Crystal record: Zr2RhCu3Al2 (P3m1)

Zr2RhCu3Al2 was derived from Hf2CoCu3Al2 (P3m1) by replacing Co by Rh, then replacing Hf by Zr.

How was it computed?
Structure relaxed by r2SCAN in our DFT code. Relaxed separately: the hybrid HSE06 (our DFT code) and the machine-learned potential PET-OMat-S.

Computing times, on virtual CPUs of a shared Intel Xeon server
Method | k-points | One run
r2SCAN (our DFT code) | 11×11×5 | 2.7 min on 2 CPUs
r2SCAN (GPAW) | 11×11×5 | not given
r2SCAN+SOC (our DFT code) | 11×11×5 | 20 min on 4 CPUs
HSE06 (our DFT code) | 9×9×4 | 2.7 min on 16 CPUs
PET-OMat-S | n/a | under 1 s on 1 CPU
One run is the wall time to compute the 8-atom cell from scratch, at fixed geometry with those k-points, plus any analysis of its bands, orbitals and charges, which differs between methods.

HSE06 tends to make a metal's bands too wide and its moments too large, so a GGA is often nearer to measurement. The density of states is a broadened average over interpolated bands, and can be 20% or more from the value at the Fermi level itself.

Where are the atoms?
The crystal is trigonal (P3m1). Its primitive cell in JSON:
{"lattice_angstrom": [[2.1046, 3.6454, 0.0], [2.1046, -3.6454, 0.0], [0.0, 0.0, -8.1685]], "species": ["Al", "Al", "Rh", "Cu", "Cu", "Cu", "Zr", "Zr"], "fractional": [[0.6667, 0.3333, 0.2469], [0.6667, 0.3333, 0.7555], [0.0, 0.0, 0.3274], [0.0, 0.0, 0.662], [0.3333, 0.6667, 0.1534], [0.3333, 0.6667, 0.8318], [0.0, 0.0, 0.9926], [0.3333, 0.6667, 0.4914]]}

What is known of its stability?
At 0 K, PET-OMat-S finds no imaginary vibration in a supercell of 32 atoms.

What does the calculation predict?
Formation energy (eV/atom): r2SCAN gives −0.536, HSE06 gives −0.554, PET-OMat-S gives −0.496
Volume per atom (Å³): r2SCAN gives 15.67, HSE06 gives 15.77, PET-OMat-S gives 15.88
Bulk modulus (GPa): PET-OMat-S gives 132
Density of states at E_F (states/eV per atom): r2SCAN gives 0.54, HSE06 gives 0.48

It has no band gap in r2SCAN. It has none in HSE06 either.